Relaxed structures: Sc3AlO6

In Sc3AlO6, one O atom in 24 (site 2 of 2) was replaced by P, S or Br. All runs used one cell of 40 atoms, in which the atoms and the lattice relaxed.

Sc3AlO6 (R-3), relaxed in HSE06:
{"group": "R-3", "cell": {"a": 8.667, "c": 10.097}, "sites": [["Al", "3a", 0, 0, 0], ["Al", "3b", 0, 0, 0.5], ["O", "18f", 0.0267, 0.2026, 0.4012], ["O", "18f", 0.0269, 0.1846, 0.8841], ["Sc", "18f", 0.0424, 0.2679, 0.205]]}

Sc3AlO6 (R-3), relaxed in PBEsol:
{"group": "R-3", "cell": {"a": 8.655, "c": 10.072}, "sites": [["Al", "3a", 0, 0, 0], ["Al", "3b", 0, 0, 0.5], ["O", "18f", 0.0262, 0.203, 0.4011], ["O", "18f", 0.0271, 0.185, 0.8837], ["Sc", "18f", 0.0423, 0.2681, 0.2051]]}

Sc3AlO6 (R-3), relaxed in r2SCAN+rVV10:
{"group": "R-3", "cell": {"a": 8.665, "c": 10.071}, "sites": [["Al", "3a", 0, 0, 0], ["Al", "3b", 0, 0, 0.5], ["O", "18f", 0.0259, 0.2018, 0.4009], ["O", "18f", 0.027, 0.1847, 0.8844], ["Sc", "18f", 0.0423, 0.2681, 0.2048]]}

P substituting for O (site 2 of 2) in Sc3AlO6 (R-3), 1 in 24, spin-polarized, relaxed in HSE06:
40
Lattice="0.0678 -4.9386 -6.8188 4.3026 -2.6515 6.9105 -4.3238 -2.5848 6.9481" pbc="T T T"
O 1.666 -5.273 -2.616
O -0.885 -6.523 -2.465
Al 0.077 -5.181 -1.387
O 0.981 -3.696 -0.678
O 0.737 -6.606 -0.495
O -1.574 -4.829 -0.475
O 2.863 -7.468 1.083
O -3.276 -6.383 1.233
O 0.573 -1.396 1.22
Sc 1.34 -3.315 1.334
Sc 0.875 -7.109 1.496
Sc -2.034 -4.691 1.485
Sc 3.583 -5.51 1.616
O 1.532 -5.22 2.222
Sc -2.142 -7.864 2.303
Sc -1.276 -1.609 2.275
O -0.853 -6.233 2.413
O -0.49 -3.614 2.363
Al 0.071 -5.043 3.536
P 3.34 -6.478 3.826
O -1.498 -4.88 4.67
Sc -3.549 -4.559 4.698
O 0.557 -6.457 4.795
O 0.92 -3.929 4.775
Sc 2.199 -2.299 4.801
Sc 1.45 -8.39 4.932
Sc -1.34 -6.761 5.591
O 3.423 -3.846 5.646
Sc -0.822 -3.148 5.696
O -2.869 -2.806 5.706
Sc 2.064 -5.399 5.82
O -0.518 -8.708 5.905
Al -4.286 -2.664 6.892
O -0.985 -6.303 7.57
O -0.654 -3.582 7.732
O 1.693 -5.313 7.782
Al 0.011 -5.109 8.731
O 0.615 -6.699 9.623
O -1.641 -4.931 9.728
O 1.011 -3.822 9.752

P substituting for O (site 2 of 2) in Sc3AlO6 (R-3), 1 in 24, spin-polarized, relaxed in PBEsol:
40
Lattice="0.0704 -4.919 -6.7996 4.3118 -2.6391 6.8881 -4.3203 -2.5627 6.9216" pbc="T T T"
O 1.695 -5.243 -2.6
O -0.86 -6.452 -2.476
Al 0.103 -5.131 -1.383
O 0.994 -3.647 -0.676
O 0.752 -6.569 -0.488
O -1.564 -4.797 -0.476
O 2.868 -7.448 1.059
O -3.261 -6.351 1.219
O 0.577 -1.389 1.213
Sc 1.35 -3.292 1.334
Sc 0.887 -7.08 1.496
Sc -2.03 -4.665 1.477
Sc 3.596 -5.502 1.596
O 1.547 -5.192 2.224
Sc -2.133 -7.817 2.297
Sc -1.275 -1.594 2.255
O -0.844 -6.199 2.395
O -0.483 -3.583 2.355
Al 0.075 -5.009 3.526
P 3.296 -6.495 3.798
O -1.49 -4.842 4.65
Sc -3.539 -4.568 4.678
O 0.548 -6.418 4.787
O 0.925 -3.896 4.771
Sc 2.208 -2.286 4.794
Sc 1.463 -8.331 4.9
Sc -1.322 -6.724 5.577
O 3.438 -3.845 5.604
Sc -0.819 -3.114 5.681
O -2.857 -2.784 5.657
Sc 2.07 -5.38 5.793
O -0.502 -8.659 5.895
Al -4.272 -2.648 6.851
O -0.978 -6.269 7.545
O -0.657 -3.556 7.703
O 1.704 -5.291 7.761
Al 0.014 -5.088 8.705
O 0.609 -6.693 9.591
O -1.643 -4.902 9.699
O 1.011 -3.807 9.718

P substituting for O (site 2 of 2) in Sc3AlO6 (R-3), 1 in 24, spin-polarized, relaxed in r2SCAN:
40
Lattice="0.0672 -4.9456 -6.819 4.3127 -2.6569 6.9123 -4.329 -2.5881 6.9476" pbc="T T T"
O 1.668 -5.278 -2.613
O -0.878 -6.529 -2.466
Al 0.081 -5.186 -1.386
O 0.98 -3.697 -0.678
O 0.743 -6.611 -0.49
O -1.571 -4.841 -0.474
O 2.868 -7.486 1.078
O -3.28 -6.395 1.23
O 0.574 -1.398 1.215
Sc 1.343 -3.316 1.334
Sc 0.88 -7.123 1.498
Sc -2.038 -4.699 1.486
Sc 3.588 -5.521 1.609
O 1.534 -5.226 2.225
Sc -2.143 -7.874 2.305
Sc -1.277 -1.613 2.275
O -0.853 -6.241 2.414
O -0.49 -3.618 2.367
Al 0.073 -5.049 3.536
P 3.345 -6.492 3.824
O -1.496 -4.886 4.666
Sc -3.551 -4.573 4.695
O 0.558 -6.466 4.791
O 0.924 -3.935 4.775
Sc 2.204 -2.305 4.805
Sc 1.455 -8.402 4.934
Sc -1.336 -6.771 5.592
O 3.434 -3.853 5.646
Sc -0.823 -3.153 5.699
O -2.871 -2.809 5.705
Sc 2.073 -5.408 5.818
O -0.515 -8.72 5.917
Al -4.29 -2.669 6.89
O -0.98 -6.306 7.568
O -0.655 -3.591 7.734
O 1.697 -5.319 7.783
Al 0.013 -5.119 8.733
O 0.616 -6.708 9.624
O -1.64 -4.942 9.732
O 1.01 -3.834 9.756

P substituting for O (site 2 of 2) in Sc3AlO6 (R-3), 1 in 24, spin-polarized, relaxed in r2SCAN+rVV10:
40
Lattice="0.0675 -4.9339 -6.7987 4.3042 -2.653 6.8932 -4.3199 -2.5836 6.9284" pbc="T T T"
O 1.663 -5.264 -2.605
O -0.871 -6.516 -2.456
Al 0.082 -5.173 -1.381
O 0.974 -3.68 -0.678
O 0.744 -6.593 -0.483
O -1.567 -4.829 -0.47
O 2.86 -7.475 1.069
O -3.268 -6.382 1.225
O 0.573 -1.395 1.211
Sc 1.342 -3.308 1.332
Sc 0.879 -7.11 1.5
Sc -2.033 -4.688 1.488
Sc 3.582 -5.51 1.592
O 1.535 -5.214 2.221
Sc -2.138 -7.857 2.301
Sc -1.274 -1.606 2.27
O -0.849 -6.228 2.41
O -0.486 -3.608 2.364
Al 0.076 -5.038 3.527
P 3.335 -6.489 3.803
O -1.493 -4.876 4.649
Sc -3.545 -4.571 4.682
O 0.558 -6.455 4.778
O 0.923 -3.928 4.766
Sc 2.198 -2.301 4.797
Sc 1.452 -8.387 4.925
Sc -1.333 -6.756 5.574
O 3.427 -3.849 5.627
Sc -0.821 -3.148 5.686
O -2.864 -2.805 5.686
Sc 2.072 -5.402 5.803
O -0.514 -8.699 5.911
Al -4.279 -2.669 6.87
O -0.976 -6.289 7.543
O -0.657 -3.586 7.714
O 1.695 -5.307 7.765
Al 0.012 -5.11 8.712
O 0.613 -6.699 9.597
O -1.638 -4.936 9.709
O 1.003 -3.829 9.734

S substituting for O (site 2 of 2) in Sc3AlO6 (R-3), 1 in 24, relaxed in HSE06:
40
Lattice="0.0393 -4.973 -6.7894 4.3462 -2.6304 6.871 -4.3179 -2.5687 6.8758" pbc="T T T"
S -0.847 -3.717 -2.94
O 1.719 -5.321 -2.611
O -0.933 -6.512 -2.525
Al 0.096 -5.181 -1.488
O 1.012 -3.715 -0.683
O 0.729 -6.627 -0.558
O -1.596 -4.838 -0.541
Al 0.022 -0.054 -0.016
O 2.885 -7.449 1.169
O -3.322 -6.383 1.221
O 0.57 -1.397 1.222
Sc 1.345 -3.326 1.306
Sc 0.861 -7.111 1.44
Sc -2.062 -4.716 1.425
Sc 3.567 -5.498 1.716
O 1.494 -5.225 2.146
Sc -2.148 -7.888 2.241
Sc -1.303 -1.669 2.217
O -0.516 -3.631 2.306
O -0.871 -6.248 2.352
Al 0.069 -5.054 3.468
O -1.472 -4.871 4.627
O 0.576 -6.472 4.711
Sc -3.514 -4.538 4.699
O 0.942 -3.919 4.69
Sc 2.248 -2.295 4.761
Sc 1.446 -8.412 4.891
Sc -1.313 -6.777 5.531
Sc -0.793 -3.117 5.615
Sc 2.065 -5.383 5.727
O 3.45 -3.819 5.66
O -2.851 -2.785 5.678
O -0.492 -8.727 5.833
O -0.947 -6.325 7.511
O -0.627 -3.572 7.643
O 1.704 -5.307 7.7
Al 0.038 -5.094 8.651
O 0.654 -6.668 9.573
O -1.61 -4.928 9.622
O 1.045 -3.786 9.675

S substituting for O (site 2 of 2) in Sc3AlO6 (R-3), 1 in 24, relaxed in PBEsol:
40
Lattice="0.0413 -4.9581 -6.776 4.3334 -2.6233 6.8567 -4.3083 -2.5611 6.8637" pbc="T T T"
O 1.715 -5.3 -2.609
O -0.924 -6.498 -2.52
Al 0.094 -5.162 -1.487
O 1.009 -3.69 -0.685
O 0.735 -6.611 -0.554
O -1.595 -4.824 -0.533
Al 0.023 -0.055 -0.019
O 2.875 -7.428 1.165
O -3.304 -6.364 1.219
O 0.567 -1.394 1.22
Sc 1.342 -3.312 1.299
Sc 0.862 -7.093 1.436
Sc -2.057 -4.701 1.426
Sc 3.56 -5.481 1.706
O 1.497 -5.21 2.14
Sc -2.141 -7.863 2.241
Sc -1.297 -1.663 2.219
O -0.871 -6.231 2.344
O -0.511 -3.613 2.305
Al 0.073 -5.04 3.461
S 3.47 -6.333 3.915
O -1.471 -4.856 4.618
O 0.574 -6.456 4.704
Sc -3.508 -4.535 4.687
O 0.941 -3.907 4.688
Sc 2.239 -2.29 4.751
Sc 1.444 -8.383 4.88
Sc -1.31 -6.759 5.521
O 3.436 -3.813 5.643
Sc -0.795 -3.111 5.61
Sc 2.061 -5.368 5.721
O -2.843 -2.781 5.661
O -0.49 -8.697 5.823
O -0.947 -6.302 7.489
O -0.635 -3.561 7.629
O 1.706 -5.289 7.691
Al 0.035 -5.08 8.637
O 0.647 -6.659 9.559
O -1.615 -4.918 9.61
O 1.038 -3.771 9.661

S substituting for O (site 2 of 2) in Sc3AlO6 (R-3), 1 in 24, relaxed in r2SCAN:
40
Lattice="0.0382 -4.9772 -6.7915 4.3528 -2.6359 6.8763 -4.3232 -2.5748 6.88" pbc="T T T"
S -0.848 -3.723 -2.946
O 1.718 -5.327 -2.611
O -0.931 -6.521 -2.522
Al 0.096 -5.188 -1.487
O 1.01 -3.718 -0.682
O 0.73 -6.633 -0.553
O -1.594 -4.847 -0.537
Al 0.022 -0.055 -0.016
O 2.887 -7.462 1.168
O -3.325 -6.392 1.221
O 0.57 -1.398 1.222
Sc 1.345 -3.327 1.307
Sc 0.864 -7.122 1.444
Sc -2.067 -4.722 1.428
Sc 3.57 -5.505 1.713
O 1.496 -5.231 2.148
Sc -2.15 -7.897 2.246
Sc -1.303 -1.673 2.221
O -0.517 -3.636 2.311
O -0.874 -6.256 2.356
Al 0.07 -5.061 3.47
O -1.472 -4.881 4.629
O 0.576 -6.48 4.714
Sc -3.518 -4.549 4.702
O 0.943 -3.928 4.694
Sc 2.249 -2.302 4.766
Sc 1.446 -8.423 4.898
Sc -1.313 -6.789 5.536
Sc -0.796 -3.125 5.622
Sc 2.072 -5.392 5.732
O 3.456 -3.826 5.667
O -2.855 -2.79 5.683
O -0.493 -8.74 5.846
O -0.946 -6.33 7.513
O -0.628 -3.583 7.649
O 1.706 -5.311 7.705
Al 0.038 -5.105 8.659
O 0.654 -6.678 9.584
O -1.611 -4.941 9.633
O 1.043 -3.797 9.685

S substituting for O (site 2 of 2) in Sc3AlO6 (R-3), 1 in 24, relaxed in r2SCAN+rVV10:
40
Lattice="0.0371 -4.9639 -6.7714 4.3456 -2.6335 6.8599 -4.315 -2.573 6.8628" pbc="T T T"
S -0.852 -3.721 -2.947
O 1.712 -5.311 -2.601
O -0.926 -6.508 -2.512
Al 0.094 -5.176 -1.479
O 1.006 -3.705 -0.681
O 0.731 -6.619 -0.545
O -1.592 -4.837 -0.532
Al 0.022 -0.057 -0.018
O 2.88 -7.45 1.166
O -3.318 -6.381 1.218
O 0.569 -1.393 1.219
Sc 1.343 -3.318 1.306
Sc 0.863 -7.109 1.447
Sc -2.063 -4.713 1.431
Sc 3.562 -5.494 1.702
O 1.496 -5.218 2.145
Sc -2.147 -7.881 2.244
Sc -1.299 -1.669 2.217
O -0.514 -3.63 2.31
O -0.872 -6.244 2.354
Al 0.073 -5.052 3.465
O -1.473 -4.873 4.614
O 0.577 -6.472 4.704
Sc -3.515 -4.546 4.69
O 0.945 -3.921 4.687
Sc 2.245 -2.298 4.758
Sc 1.445 -8.41 4.891
Sc -1.311 -6.775 5.521
Sc -0.794 -3.123 5.609
Sc 2.07 -5.385 5.719
O 3.447 -3.824 5.651
O -2.85 -2.789 5.668
O -0.492 -8.722 5.84
O -0.942 -6.317 7.494
O -0.628 -3.58 7.632
O 1.706 -5.301 7.688
Al 0.039 -5.099 8.64
O 0.65 -6.673 9.561
O -1.609 -4.939 9.611
O 1.039 -3.792 9.663

Br substituting for O (site 2 of 2) in Sc3AlO6 (R-3), 1 in 24, spin-polarized, relaxed in HSE06:
40
Lattice="0.0419 -5.0164 -6.7407 4.3571 -2.6831 6.8431 -4.3078 -2.6062 6.8401" pbc="T T T"
O 1.706 -5.401 -2.562
O -0.922 -6.541 -2.451
Al 0.13 -5.282 -1.414
O 0.98 -3.745 -0.735
O -1.541 -4.829 -0.581
O 0.75 -6.717 -0.497
Al 0.021 -0.154 0.037
O 2.9 -7.625 1.188
O -3.247 -6.59 1.248
O 0.57 -1.479 1.227
Sc 1.346 -3.386 1.302
Sc -2.101 -4.817 1.408
Sc 0.91 -7.202 1.511
O 1.512 -5.274 2.104
Sc -2.103 -8.002 2.25
Sc -1.316 -1.751 2.227
O -0.525 -3.682 2.319
O -0.844 -6.35 2.41
Al 0.088 -5.091 3.429
Br 3.497 -6.433 3.765
O -1.456 -4.9 4.614
O 0.616 -6.541 4.701
Sc -3.468 -4.523 4.659
O 0.952 -3.97 4.698
Sc 2.259 -2.341 4.772
Sc 1.433 -8.524 4.969
Sc -1.314 -6.803 5.454
O 3.468 -3.91 5.616
Sc -0.766 -3.151 5.616
O -2.855 -2.826 5.65
Sc 2.032 -5.453 5.771
O -0.511 -8.811 5.945
O -0.994 -6.272 7.401
O -0.593 -3.603 7.632
O 1.694 -5.338 7.689
Sc -0.609 -8.133 8.215
Al 0.035 -5.164 8.631
O 0.638 -6.763 9.534
O -1.593 -5.004 9.609
O 1.047 -3.868 9.702

Br substituting for O (site 2 of 2) in Sc3AlO6 (R-3), 1 in 24, spin-polarized, relaxed in PBEsol:
40
Lattice="0.0336 -5 -6.7288 4.3528 -2.663 6.8279 -4.3031 -2.5954 6.8211" pbc="T T T"
O 1.696 -5.37 -2.566
O -0.928 -6.519 -2.447
Al 0.129 -5.257 -1.409
O 0.984 -3.707 -0.739
O -1.536 -4.808 -0.563
O 0.754 -6.7 -0.499
Al 0.016 -0.141 0.026
O 2.882 -7.583 1.193
O -3.265 -6.521 1.231
O 0.567 -1.455 1.23
Sc 1.351 -3.352 1.292
Sc 3.633 -5.513 1.383
Sc -2.078 -4.786 1.42
Sc 0.893 -7.187 1.502
O 1.527 -5.253 2.084
Sc -2.117 -7.956 2.236
Sc -1.314 -1.741 2.229
O -0.513 -3.665 2.302
O -0.849 -6.311 2.384
Al 0.1 -5.07 3.421
Br 3.475 -6.405 3.759
O -1.453 -4.877 4.59
Sc -3.467 -4.524 4.648
O 0.616 -6.514 4.675
O 0.955 -3.947 4.679
Sc 2.255 -2.33 4.758
Sc 1.433 -8.485 4.954
Sc -1.307 -6.786 5.429
O 3.459 -3.888 5.601
Sc -0.767 -3.141 5.601
O -2.851 -2.817 5.63
Sc 2.029 -5.43 5.763
O -0.529 -8.767 5.944
O -0.98 -6.254 7.373
O -0.604 -3.586 7.611
O 1.696 -5.319 7.684
Al 0.031 -5.14 8.616
O 0.623 -6.759 9.49
O -1.605 -4.985 9.577
O 1.038 -3.849 9.681

Br substituting for O (site 2 of 2) in Sc3AlO6 (R-3), 1 in 24, spin-polarized, relaxed in r2SCAN:
40
Lattice="0.0385 -5.021 -6.7448 4.3651 -2.6843 6.8485 -4.314 -2.6102 6.8433" pbc="T T T"
O 1.701 -5.403 -2.565
O -0.922 -6.549 -2.45
Al 0.131 -5.287 -1.41
O 0.982 -3.745 -0.734
O -1.536 -4.836 -0.572
O 0.752 -6.723 -0.494
Al 0.018 -0.151 0.033
O 2.899 -7.63 1.188
O -3.265 -6.582 1.242
O 0.57 -1.473 1.225
Sc 1.35 -3.381 1.3
Sc 3.678 -5.536 1.381
Sc -2.095 -4.818 1.415
Sc 0.907 -7.216 1.512
O 1.519 -5.278 2.102
Sc -2.112 -8.004 2.25
Sc -1.316 -1.754 2.232
O -0.521 -3.686 2.321
O -0.847 -6.35 2.408
Al 0.093 -5.097 3.432
Br 3.502 -6.442 3.769
O -1.456 -4.906 4.609
O 0.618 -6.546 4.695
Sc -3.473 -4.534 4.661
O 0.955 -3.975 4.695
Sc 2.263 -2.346 4.774
Sc 1.436 -8.532 4.975
Sc -1.313 -6.815 5.453
O 3.474 -3.912 5.623
Sc -0.767 -3.157 5.62
O -2.86 -2.831 5.656
Sc 2.038 -5.459 5.777
O -0.52 -8.82 5.958
O -0.984 -6.28 7.402
O -0.597 -3.612 7.636
O 1.695 -5.343 7.698
Al 0.034 -5.168 8.64
O 0.635 -6.772 9.533
O -1.596 -5.014 9.612
O 1.043 -3.876 9.71

Br substituting for O (site 2 of 2) in Sc3AlO6 (R-3), 1 in 24, spin-polarized, relaxed in r2SCAN+rVV10:
40
Lattice="0.0379 -5.0113 -6.7248 4.3569 -2.6796 6.829 -4.3037 -2.6051 6.8226" pbc="T T T"
O 1.695 -5.391 -2.559
O -0.917 -6.538 -2.442
Al 0.13 -5.276 -1.404
O 0.977 -3.73 -0.735
O -1.528 -4.827 -0.567
O 0.754 -6.708 -0.489
Al 0.019 -0.151 0.032
O 2.892 -7.617 1.183
O -3.256 -6.569 1.237
O 0.568 -1.469 1.222
Sc 1.349 -3.372 1.297
Sc 3.667 -5.523 1.372
Sc -2.091 -4.808 1.415
Sc 0.905 -7.204 1.513
O 1.521 -5.267 2.095
Sc -2.108 -7.988 2.243
Sc -1.313 -1.749 2.228
O -0.518 -3.678 2.315
O -0.845 -6.338 2.402
Al 0.097 -5.086 3.421
Br 3.493 -6.436 3.753
O -1.451 -4.895 4.591
Sc -3.466 -4.532 4.649
O 0.62 -6.535 4.677
O 0.956 -3.968 4.682
Sc 2.258 -2.342 4.764
Sc 1.434 -8.517 4.965
Sc -1.308 -6.802 5.43
O 3.467 -3.906 5.607
Sc -0.764 -3.153 5.604
O -2.852 -2.826 5.639
Sc 2.037 -5.451 5.761
O -0.518 -8.801 5.942
O -0.978 -6.262 7.374
O -0.596 -3.606 7.614
O 1.694 -5.332 7.678
Al 0.035 -5.159 8.615
O 0.631 -6.761 9.505
O -1.594 -5.008 9.585
O 1.038 -3.869 9.686
